CsLaFeTaO6 (F-43m)

CsLaFeTaO6 was modelled from KLaFeNbO6 (F-43m) by replacing Nb by Ta, then replacing K by Cs.

How was it computed?
Quantum ESPRESSO relaxed the cell in PBEsol, with GBRV 1.5 ultrasoft PBEsol pseudopotentials, cutoffs of 50 Ry for the orbitals and 400 Ry for the density, and Gaussian smearing of 0.1 eV. A copy was also relaxed with the machine-learned potential PET-OMat-S and r2SCAN (VASP).

Computing times, on virtual CPUs of a shared server
Method | k-points | One run
PBEsol (Quantum ESPRESSO) | 6×6×6 | 3 min on 8 CPUs
r2SCAN (VASP) | 6×6×6 | not given
PET-OMat-S | n/a | under 1 s on 1 CPU
One run is the wall time to compute the 10-atom cell from scratch, at fixed geometry with those k-points, plus any analysis of its bands, orbitals and charges, which differs between methods.

A machine-learned potential finds that this structure, once disturbed, distorts and gains at least 29 meV per atom. The spins were started parallel, and another order may lie lower.

Where are the atoms?
The crystal is cubic (F-43m). Its primitive cell in extended XYZ format, in Å:
10
Lattice="0 4.0221 4.0221 4.0221 0 4.0221 4.0221 4.0221 0" pbc="T T T"
O 2.032 4.022 4.022
O 6.012 4.022 4.022
O 4.022 2.032 4.022
O 4.022 6.012 4.022
O 4.022 4.022 2.032
O 4.022 4.022 6.012
Cs 6.033 6.033 6.033
Fe 0 0 0
Ta 4.022 4.022 4.022
La 2.011 2.011 2.011

What does the calculation predict?
Property | Method and value
Band gap (eV) | PBEsol gives 0.11, r2SCAN gives 1.09
Formation energy (eV/atom) | PBEsol gives −2.386
Spin moment per atom (μB) | PBEsol gives 0.50, r2SCAN gives 0.50
Volume per atom (Å³) | PBEsol gives 13.01, PET-OMat-S gives 13.54, r2SCAN gives 13.24

The PBEsol gap is so narrow that the bands may be crossed or inverted. In VASP, PBEsol gives a band gap of 0.00 eV.

What is known of its stability?
At 0 K, PET-OMat-S finds it unstable, with imaginary vibration at the zone centre (down to 180i cm⁻¹).